Relaxed structures: RuIrO4

One point defect at a time was put into RuIrO4: O vacancy (next to 2 Ir and 1 Ru); Ru-on-Ir antisite. The perfect cell has 24 atoms. Its lattice was held, and the atoms relaxed.

A neutral O vacancy (next to 2 Ir and 1 Ru) in RuIrO4 (P-421m), 24-atom cell, relaxed in r2SCAN (VASP):
23
Lattice="-4.4931 4.4931 0 -4.4931 -4.4931 0 4.4931 0 6.2945" pbc="T T T"
O -3.09 -3.583 0.79
Ru -4.47 -2.223 0.848
O -1.438 -0.927 0.794
O -5.83 -0.844 0.79
O -3.173 0.809 0.794
Ru -4.488 2.252 0.769
O -5.345 1.395 2.346
O -0.822 1.425 2.335
Ir -2.419 -0.172 2.367
Ir -6.726 0.014 2.357
O -3.631 3.109 2.351
Ir 0.003 -2.244 3.947
O -1.432 -0.903 3.94
O -3.149 0.815 3.94
O 1.418 0.905 3.927
Ir 0.06 2.307 3.853
O -1.342 3.665 3.927
O -3.604 -1.357 5.524
O 0.881 -1.365 5.516
Ru -2.223 0.023 5.505
Ru 2.255 0.008 5.52
O -0.859 1.387 5.497
O -0.86 -3.107 5.552

A neutral O vacancy (next to 2 Ir and 1 Ru) in RuIrO4 (P-421m), 24-atom cell, relaxed in PBEsol (VASP):
23
Lattice="-4.4718 4.4718 0 -4.4718 -4.4718 0 4.4718 0 6.267" pbc="T T T"
O -3.073 -3.567 0.785
O -1.432 -0.918 0.789
O -5.803 -0.837 0.785
O -3.154 0.804 0.789
Ru -4.467 2.241 0.764
Ru -4.443 -2.207 0.851
Ir -6.696 0.012 2.346
O -5.317 1.39 2.335
O -0.821 1.415 2.325
O -3.616 3.092 2.339
Ir -2.407 -0.171 2.353
Ir 0.056 2.291 3.834
Ir 0.003 -2.233 3.931
O -1.429 -0.898 3.922
O -3.134 0.807 3.922
O 1.413 0.899 3.911
O -1.337 3.649 3.911
O -0.851 -3.087 5.528
O -3.591 -1.355 5.497
O 0.876 -1.36 5.496
Ru -2.215 0.021 5.483
Ru 2.246 0.01 5.495
O -0.852 1.384 5.478

A neutral Ru-on-Ir antisite in RuIrO4 (P-421m), 24-atom cell, relaxed in r2SCAN (VASP):
24
Lattice="-4.4931 4.4931 0 -4.4931 -4.4931 0 4.4931 0 6.2945" pbc="T T T"
O -3.119 -3.621 0.777
Ru -4.493 -2.247 0.792
O -5.867 -0.872 0.777
O -1.374 -0.873 0.773
O -3.119 0.873 0.773
Ru -4.493 2.247 0.774
O -5.355 1.385 2.348
O -3.632 3.108 2.348
O -3.635 -1.389 2.361
Ir -6.74 0 2.363
Ir -2.247 0 2.353
O -0.858 1.389 2.361
Ir 0 -2.247 3.939
O -1.386 -0.861 3.947
O -3.107 0.861 3.947
O 1.373 0.873 3.945
Ru 0 2.247 3.938
O -1.373 3.62 3.945
O -0.873 -3.12 5.518
O -3.623 -1.377 5.509
O 0.873 -1.373 5.518
Ru -2.247 0 5.514
Ru 2.247 0 5.504
O -0.87 1.377 5.509

A neutral Ru-on-Ir antisite in RuIrO4 (P-421m), 24-atom cell, relaxed in PBEsol (VASP):
24
Lattice="-4.4718 4.4718 0 -4.4718 -4.4718 0 4.4718 0 6.267" pbc="T T T"
O -3.101 -3.606 0.773
Ru -4.472 -2.236 0.789
O -5.842 -0.866 0.773
O -1.37 -0.866 0.768
O -3.101 0.866 0.768
Ru -4.472 2.236 0.769
Ir -2.236 0 2.342
O -5.327 1.38 2.336
O -3.616 3.092 2.336
O -3.62 -1.384 2.351
Ir -6.708 0 2.353
O -0.852 1.384 2.351
Ir 0 -2.236 3.922
O -1.381 -0.855 3.93
O -3.091 0.855 3.93
O 1.37 0.866 3.929
Ru 0 2.236 3.922
O -1.37 3.606 3.929
O -0.867 -3.102 5.496
O -3.609 -1.373 5.484
O 0.867 -1.369 5.496
Ru -2.236 0 5.491
Ru 2.236 0 5.48
O -0.863 1.373 5.484
